Relaxed structures: Al2AsSb

Films of Al2AsSb with (11-20) faces were cut to different thicknesses. Each has the bulk's composition, and bare surfaces. Indices refer to the conventional cell of the ordered crystal (P3m1). The in-plane lattice was held at the bulk's, and all atoms relaxed.

Al2AsSb (P3m1), relaxed in HSE06:
{"group": "P3m1", "cell": {"a": 4.18, "c": 13.773}, "sites": [["Al", "1a", 0, 0, 0.2659], ["Al", "1a", 0, 0, 0.7349], ["Al", "1c", "2/3", "1/3", 0.0005], ["Al", "1c", "2/3", "1/3", 0.5005], ["As", "1a", 0, 0, 0.4455], ["As", "1c", "2/3", "1/3", 0.6804], ["Sb", "1a", 0, 0, 0.9288], ["Sb", "1c", "2/3", "1/3", 0.1937]]}

Al2AsSb (P3m1), relaxed in PBEsol:
{"group": "P3m1", "cell": {"a": 4.172, "c": 13.748}, "sites": [["Al", "1a", 0, 0, 0.2663], ["Al", "1a", 0, 0, 0.7346], ["Al", "1c", "2/3", "1/3", 0.0005], ["Al", "1c", "2/3", "1/3", 0.5004], ["As", "1a", 0, 0, 0.446], ["As", "1c", "2/3", "1/3", 0.6804], ["Sb", "1a", 0, 0, 0.9284], ["Sb", "1c", "2/3", "1/3", 0.1936]]}

The (11-20) surface of Al2AsSb (P3m1), 4.2 Å film, relaxed in HSE06:
16
Lattice="13.7727 0 0 0 7.2398 0 0 0 15.0861" pbc="T T F"
Sb 1.04 3.622 6.119
Sb 11.262 6.024 6.109
As 7.829 3.743 6.442
As 4.492 5.91 6.448
Al 3.426 3.884 7.204
Al 13.651 5.721 7.186
Al 10.084 3.983 7.261
Al 6.747 5.726 7.269
Al 10.084 0.363 7.825
Al 6.747 2.106 7.817
Al 3.426 0.264 7.882
Al 13.651 2.101 7.9
As 7.829 0.123 8.644
As 4.492 2.29 8.638
Sb 1.04 0.002 8.967
Sb 11.262 2.404 8.977

The (11-20) surface of Al2AsSb (P3m1), 4.2 Å film, relaxed in PBEsol:
16
Lattice="13.7478 0 0 0 7.2264 0 0 0 15.0861" pbc="T T F"
Sb 1.042 3.629 6.105
Sb 11.246 6.001 6.098
As 7.816 3.742 6.42
As 4.485 5.893 6.425
Al 3.418 3.874 7.22
Al 13.623 5.711 7.209
Al 10.063 3.973 7.277
Al 6.733 5.719 7.28
Al 10.063 0.36 7.809
Al 6.733 2.105 7.806
Al 3.418 0.261 7.866
Al 13.623 2.098 7.878
As 7.816 0.128 8.666
As 4.485 2.28 8.662
Sb 1.042 0.016 8.981
Sb 11.246 2.388 8.988

The (11-20) surface of Al2AsSb (P3m1), 4.2 Å film, relaxed in r2SCAN:
16
Lattice="13.7906 0 0 0 7.2402 0 0 0 15.0861" pbc="T T F"
Sb 1.041 3.618 6.121
Sb 11.277 6.029 6.11
As 7.841 3.747 6.459
As 4.498 5.906 6.465
Al 3.429 3.88 7.201
Al 13.67 5.722 7.179
Al 10.098 3.987 7.259
Al 6.754 5.727 7.269
Al 10.098 0.367 7.827
Al 6.754 2.107 7.818
Al 3.429 0.26 7.886
Al 13.67 2.102 7.907
As 7.841 0.127 8.627
As 4.498 2.285 8.621
Sb 11.277 2.409 8.976
Sb 1.041 7.238 8.965

The (11-20) surface of Al2AsSb (P3m1), 6.3 Å film, relaxed in HSE06:
24
Lattice="13.7727 0 0 0 7.2398 0 0 0 17.1722" pbc="T T F"
Sb 1.012 3.405 6.148
Sb 11.125 6.223 6.144
As 7.681 3.54 6.417
As 4.438 6.141 6.418
Al 13.603 5.632 6.837
Al 9.996 4.002 6.894
Al 3.448 3.999 6.972
Al 6.72 5.67 7.018
Sb 1.029 0.001 8.586
As 7.779 0.049 8.586
As 4.468 2.393 8.586
Sb 11.243 2.375 8.586
Al 7 2.524 8.586
Al 0.193 2.563 8.586
Al 10.302 7.072 8.586
Al 3.762 7.156 8.586
Al 3.448 3.999 10.2
Al 6.72 5.67 10.155
Al 9.996 4.002 10.278
Al 13.603 5.632 10.335
As 7.681 3.54 10.755
As 4.438 6.141 10.754
Sb 1.012 3.405 11.024
Sb 11.125 6.223 11.028

The (11-20) surface of Al2AsSb (P3m1), 6.3 Å film, relaxed in PBEsol:
24
Lattice="13.7478 0 0 0 7.2264 0 0 0 17.1722" pbc="T T F"
Sb 1.01 3.393 6.14
Sb 11.107 6.212 6.14
As 7.664 3.53 6.404
As 4.425 6.139 6.402
Al 9.973 4.003 6.929
Al 13.572 5.608 6.874
Al 3.434 4.004 6.996
Al 6.7 5.653 7.039
Sb 1.043 0.018 8.586
As 7.767 0.064 8.586
Sb 11.231 2.344 8.586
As 4.468 2.382 8.586
Al 6.997 2.544 8.586
Al 0.199 2.59 8.586
Al 10.28 7.019 8.586
Al 3.775 7.128 8.586
Al 6.7 5.653 10.133
Al 3.434 4.004 10.177
Al 9.973 4.003 10.243
Al 13.572 5.608 10.298
As 7.664 3.53 10.768
As 4.425 6.139 10.77
Sb 1.01 3.393 11.032
Sb 11.107 6.212 11.032

The (11-20) surface of Al2AsSb (P3m1), 6.3 Å film, relaxed in r2SCAN:
24
Lattice="13.7906 0 0 0 7.2402 0 0 0 17.1722" pbc="T T F"
Sb 1.015 3.409 6.146
Sb 11.139 6.221 6.142
As 7.692 3.546 6.423
As 4.446 6.134 6.425
Al 13.623 5.641 6.827
Al 10.008 3.996 6.886
Al 3.456 3.993 6.968
Al 6.728 5.674 7.015
Sb 1.031 0.004 8.586
As 7.788 0.05 8.586
As 4.475 2.391 8.586
Sb 11.256 2.374 8.586
Al 7.005 2.521 8.586
Al 0.187 2.565 8.586
Al 10.308 7.072 8.586
Al 3.765 7.159 8.586
Al 3.456 3.993 10.204
Al 6.728 5.674 10.157
Al 10.008 3.996 10.286
Al 13.623 5.641 10.345
As 7.692 3.546 10.749
As 4.446 6.134 10.747
Sb 1.015 3.409 11.027
Sb 11.139 6.221 11.03

The (11-20) surface of Al2AsSb (P3m1), 8.3 Å film, relaxed in HSE06:
32
Lattice="13.7727 0 0 0 7.2398 0 0 0 19.2584" pbc="T T F"
Sb 1.019 3.448 6.07
Sb 11.131 6.179 6.052
As 7.661 3.586 6.467
As 4.408 6.095 6.486
Al 13.575 5.607 6.894
Al 9.962 4.05 6.981
Al 3.387 3.992 7.11
Al 6.658 5.654 7.183
Al 0.107 2.494 8.395
Al 10.265 7.146 8.401
Al 6.983 2.47 8.546
As 7.768 0.047 8.624
As 4.467 2.383 8.627
Sb 11.197 2.396 8.601
Sb 0.998 7.237 8.602
Al 3.702 7.203 8.554
As 7.768 3.666 10.634
As 4.467 6.003 10.631
Sb 0.998 3.617 10.657
Al 3.702 3.583 10.705
Sb 11.197 6.015 10.658
Al 6.983 6.09 10.712
Al 10.265 3.526 10.858
Al 0.107 6.114 10.864
Al 3.387 0.372 12.149
Al 6.658 2.034 12.076
Al 9.962 0.43 12.278
Al 13.575 1.987 12.364
As 4.408 2.475 12.772
As 7.661 7.205 12.791
Sb 11.131 2.559 13.206
Sb 1.019 7.068 13.188

The (11-20) surface of Al2AsSb (P3m1), 8.3 Å film, relaxed in PBEsol:
32
Lattice="13.7478 0 0 0 7.2264 0 0 0 19.2584" pbc="T T F"
Sb 11.12 6.164 6.045
Sb 1.019 3.44 6.058
As 7.643 3.58 6.463
As 4.388 6.086 6.484
Al 13.543 5.576 6.941
Al 9.935 4.063 7.025
Al 3.364 3.995 7.149
Al 6.629 5.632 7.22
Al 0.11 2.507 8.388
Al 10.253 7.114 8.394
Sb 1.003 0.01 8.612
As 7.761 0.058 8.624
As 4.47 2.367 8.627
Sb 11.181 2.379 8.609
Al 6.982 2.478 8.554
Al 3.704 7.18 8.564
Sb 1.003 3.623 10.646
As 7.761 3.671 10.635
As 4.47 5.981 10.631
Sb 11.181 5.992 10.649
Al 3.704 3.567 10.695
Al 6.982 6.091 10.705
Al 10.253 3.501 10.864
Al 0.11 6.121 10.87
Al 6.629 2.018 12.038
Al 3.364 0.381 12.109
Al 9.935 0.45 12.233
Al 13.543 1.962 12.318
As 4.388 2.473 12.775
As 7.643 7.193 12.795
Sb 11.12 2.551 13.213
Sb 1.019 7.054 13.2

The (11-20) surface of Al2AsSb (P3m1), 8.3 Å film, relaxed in r2SCAN:
32
Lattice="13.7906 0 0 0 7.2402 0 0 0 19.2584" pbc="T T F"
Sb 1.023 3.447 6.069
Sb 11.145 6.182 6.052
As 7.672 3.588 6.477
As 4.418 6.091 6.498
Al 13.598 5.614 6.876
Al 9.976 4.045 6.964
Al 3.399 3.985 7.097
Al 6.671 5.66 7.172
Al 0.104 2.495 8.397
Al 10.272 7.148 8.404
Al 6.986 2.466 8.549
As 7.776 0.045 8.62
As 4.472 2.383 8.622
Sb 11.21 2.397 8.592
Sb 0.999 7.237 8.593
Al 3.704 7.205 8.556
As 7.776 3.666 10.639
As 4.472 6.003 10.637
Sb 0.999 3.617 10.665
Al 3.704 3.585 10.702
Sb 11.21 6.018 10.666
Al 6.986 6.087 10.709
Al 10.272 3.528 10.854
Al 0.104 6.115 10.861
Al 6.671 2.039 12.087
Al 3.399 0.365 12.162
Al 9.976 0.424 12.295
Al 13.598 1.994 12.382
As 4.418 2.471 12.761
As 7.672 7.208 12.781
Sb 11.145 2.562 13.206
Sb 1.023 7.067 13.189

The (11-20) surface of Al2AsSb (P3m1), 10.4 Å film, relaxed in HSE06:
40
Lattice="13.7727 0 0 0 7.2398 0 0 0 21.3445" pbc="T T F"
Sb 1.018 3.434 6.079
Sb 11.099 6.193 6.057
As 7.625 3.573 6.506
As 4.396 6.106 6.525
Al 13.559 5.605 6.836
Al 9.938 4.044 6.931
Al 3.372 4.002 7.126
Al 6.64 5.649 7.205
Al 0.108 2.496 8.411
Al 10.24 7.148 8.42
Sb 0.994 0.005 8.505
Sb 11.198 2.382 8.502
As 7.752 0.058 8.635
As 4.447 2.377 8.644
Al 6.949 2.468 8.598
Al 3.689 7.201 8.6
Sb 1.006 3.599 10.672
Al 3.701 3.624 10.672
As 7.725 3.631 10.672
Al 10.217 3.571 10.672
As 4.47 6.037 10.672
Sb 11.148 6.042 10.672
Al 0.042 6.057 10.672
Al 6.982 6.058 10.672
As 7.752 0.058 12.71
As 4.447 2.377 12.701
Al 6.949 2.468 12.746
Al 3.689 7.201 12.744
Sb 0.994 0.005 12.839
Sb 11.198 2.382 12.842
Al 0.108 2.496 12.933
Al 10.24 7.148 12.925
Al 6.64 5.649 14.139
Al 3.372 4.002 14.219
Al 9.938 4.044 14.413
Al 13.559 5.605 14.509
As 7.625 3.573 14.839
As 4.396 6.106 14.82
Sb 1.018 3.434 15.266
Sb 11.099 6.193 15.287

The (11-20) surface of Al2AsSb (P3m1), 10.4 Å film, relaxed in PBEsol:
40
Lattice="13.7478 0 0 0 7.2264 0 0 0 21.3445" pbc="T T F"
Sb 1.014 3.421 6.077
Sb 11.083 6.185 6.056
As 7.607 3.566 6.503
As 4.377 6.098 6.522
Al 13.523 5.573 6.88
Al 9.912 4.057 6.976
Al 3.344 4.008 7.168
Al 6.61 5.626 7.246
Al 0.112 2.507 8.417
Al 10.223 7.116 8.42
Sb 0.999 0.015 8.507
Sb 11.183 2.364 8.505
As 7.741 0.07 8.637
As 4.444 2.364 8.645
Al 6.942 2.476 8.602
Al 3.689 7.18 8.609
Sb 1.019 3.6 10.672
Al 3.711 3.612 10.672
As 7.713 3.633 10.672
Al 10.2 3.552 10.672
As 4.474 6.02 10.672
Sb 11.131 6.022 10.672
Al 0.046 6.055 10.672
Al 6.982 6.056 10.672
As 7.741 0.07 12.708
As 4.444 2.364 12.7
Al 6.942 2.476 12.742
Al 3.689 7.18 12.736
Sb 0.999 0.015 12.838
Sb 11.183 2.364 12.839
Al 0.112 2.507 12.928
Al 10.223 7.116 12.924
Al 6.61 5.626 14.099
Al 3.344 4.008 14.176
Al 9.912 4.057 14.369
Al 13.523 5.573 14.465
As 7.607 3.566 14.841
As 4.377 6.098 14.822
Sb 1.014 3.421 15.268
Sb 11.083 6.185 15.288

The (11-20) surface of Al2AsSb (P3m1), 10.4 Å film, relaxed in r2SCAN:
40
Lattice="13.7906 0 0 0 7.2402 0 0 0 21.3445" pbc="T T F"
Sb 1.023 3.435 6.074
Sb 11.114 6.193 6.053
As 7.638 3.578 6.514
As 4.406 6.101 6.533
Al 13.581 5.611 6.82
Al 9.952 4.039 6.918
Al 3.384 3.995 7.115
Al 6.652 5.655 7.197
Al 0.104 2.496 8.409
Al 10.247 7.148 8.419
Sb 0.996 0.006 8.501
Sb 11.211 2.382 8.498
As 7.76 0.057 8.634
As 4.453 2.378 8.643
Al 6.955 2.467 8.6
Al 3.693 7.204 8.601
Sb 1.007 3.598 10.672
Al 3.703 3.624 10.672
As 7.733 3.63 10.672
Al 10.223 3.57 10.672
As 4.474 6.039 10.672
Sb 11.161 6.042 10.672
Al 0.04 6.058 10.672
Al 6.984 6.058 10.672
As 7.76 0.057 12.71
As 4.453 2.378 12.701
Al 6.955 2.467 12.744
Al 3.693 7.204 12.743
Sb 0.996 0.006 12.844
Sb 11.211 2.382 12.846
Al 0.104 2.496 12.936
Al 10.247 7.148 12.926
Al 6.652 5.655 14.148
Al 3.384 3.995 14.229
Al 9.952 4.039 14.427
Al 13.581 5.611 14.524
As 7.638 3.578 14.83
As 4.406 6.101 14.812
Sb 1.023 3.435 15.27
Sb 11.114 6.193 15.291
